Relaxed structures: Hf2Zr3CN4

The amount of Ta in Hf2Zr3CN4 was varied, by putting it in place of one Zr atom (site 1 of 2) in cells of 30 and 20 atoms. In each cell the atoms and the lattice relaxed.

Ta substituting for Zr (site 1 of 2) in Hf2Zr3CN4 (R-3m), 11.1% Ta, relaxed in r2SCAN (VASP):
30
Lattice="-4.8468 2.7985 -0.0006 4.8467 2.7982 0.0012 -1.6181 -0.9342 -13.1867" pbc="T T T"
C -3.235 1.864 -13.164
C -0.003 1.865 -13.173
C -1.618 4.662 -13.173
Hf -4.848 2.796 -11.87
Hf -1.62 2.796 -11.869
Hf 1.613 2.799 -11.869
N -1.638 0.943 -10.538
N -3.233 3.707 -10.538
N 0.018 3.742 -10.535
Ta -3.234 1.864 -9.204
Zr -0.001 1.864 -9.223
Zr 3.229 1.865 -9.222
N -4.836 2.79 -7.952
N -1.631 2.789 -7.952
N 1.614 2.812 -7.951
Zr -1.622 0.935 -6.617
Zr -3.233 3.725 -6.617
Zr 0.004 3.734 -6.619
N -3.231 1.866 -5.298
N -0.001 1.866 -5.276
N -1.616 4.663 -5.276
Zr -4.837 2.791 -3.969
Zr -1.626 2.793 -3.966
Zr 1.614 2.81 -3.968
N -1.616 0.932 -2.619
N 1.615 0.933 -2.618
N -0.001 3.73 -2.617
Hf -3.233 1.865 -1.289
Hf 0.001 1.865 -1.296
Hf 3.232 1.867 -1.295

Ta substituting for Zr (site 1 of 2) in Hf2Zr3CN4 (R-3m), 11.1% Ta, relaxed in PBEsol (VASP):
30
Lattice="-4.817 2.7819 -0.0004 4.8163 2.7807 0.0008 -1.6071 -0.9279 -13.0981" pbc="T T T"
C -3.214 1.853 -13.076
C -0.002 1.854 -13.085
C -1.607 4.634 -13.085
Hf -0.002 -0.001 -11.783
Hf -1.607 2.781 -11.783
Hf 1.603 2.78 -11.783
N -1.631 0.94 -10.459
N -3.213 3.68 -10.459
N 0.023 3.722 -10.457
Ta -3.213 1.854 -9.15
Zr -0.001 1.853 -9.16
Zr 3.209 1.853 -9.159
N -4.797 2.769 -7.897
N -1.629 2.768 -7.897
N 1.604 2.805 -7.896
Zr -1.607 0.927 -6.571
Zr 1.605 0.926 -6.57
Zr -0.001 3.708 -6.572
N -3.211 1.855 -5.264
N -0.001 1.855 -5.244
N -1.606 4.635 -5.244
Zr -4.811 2.778 -3.943
Zr -1.612 2.778 -3.941
Zr 1.605 2.788 -3.943
N -1.606 0.927 -2.607
N 1.605 0.927 -2.606
N -0.001 3.708 -2.605
Hf -3.212 1.854 -1.287
Hf 0 1.854 -1.292
Hf 3.211 1.854 -1.291

Ta substituting for Zr (site 1 of 2) in Hf2Zr3CN4 (R-3m), 16.7% Ta, relaxed in r2SCAN (VASP):
20
Lattice="3.2292 0 0 1.6146 -2.7965 0 0 -1.8644 -26.3017" pbc="T T T"
Hf 3.229 -3.729 -25.03
N 1.615 -2.797 -23.702
Zr 3.229 -1.864 -22.352
N 3.229 -3.729 -21.04
Zr 1.615 -2.797 -19.704
N 3.229 -1.864 -18.368
Zr 3.229 -3.729 -17.055
N 1.615 -2.797 -15.706
Hf 3.229 -1.864 -14.381
C 1.615 -0.932 -13.067
Hf 1.615 -2.797 -11.774
N 3.229 -1.864 -10.432
Ta 1.615 -0.932 -9.181
N 1.615 -2.797 -8.008
Zr 3.229 -1.864 -6.669
N 1.615 -0.932 -5.34
Zr 1.615 -2.797 -4.016
N 3.229 -1.864 -2.666
Hf 1.615 -0.932 -1.342
C 1.615 -2.797 -0.035

Ta substituting for Zr (site 1 of 2) in Hf2Zr3CN4 (R-3m), 16.7% Ta, relaxed in PBEsol (VASP):
20
Lattice="3.2093 0 0 1.6046 -2.7793 0 0 -1.8529 -26.1295" pbc="T T T"
Hf 3.209 -3.706 -24.859
N 1.605 -2.779 -23.54
Zr 3.209 -1.853 -22.204
N 3.209 -3.706 -20.899
Zr 1.605 -2.779 -19.575
N 3.209 -1.853 -18.251
Zr 3.209 -3.706 -16.945
N 1.605 -2.779 -15.61
Hf 3.209 -1.853 -14.294
C 1.605 -0.926 -12.985
Hf 1.605 -2.779 -11.691
N 3.209 -1.853 -10.36
Ta 1.605 -0.926 -9.126
N 1.605 -2.779 -7.95
Zr 3.209 -1.853 -6.62
N 1.605 -0.926 -5.305
Zr 1.605 -2.779 -3.99
N 3.209 -1.853 -2.653
Hf 1.605 -0.926 -1.338
C 1.605 -2.779 -0.033
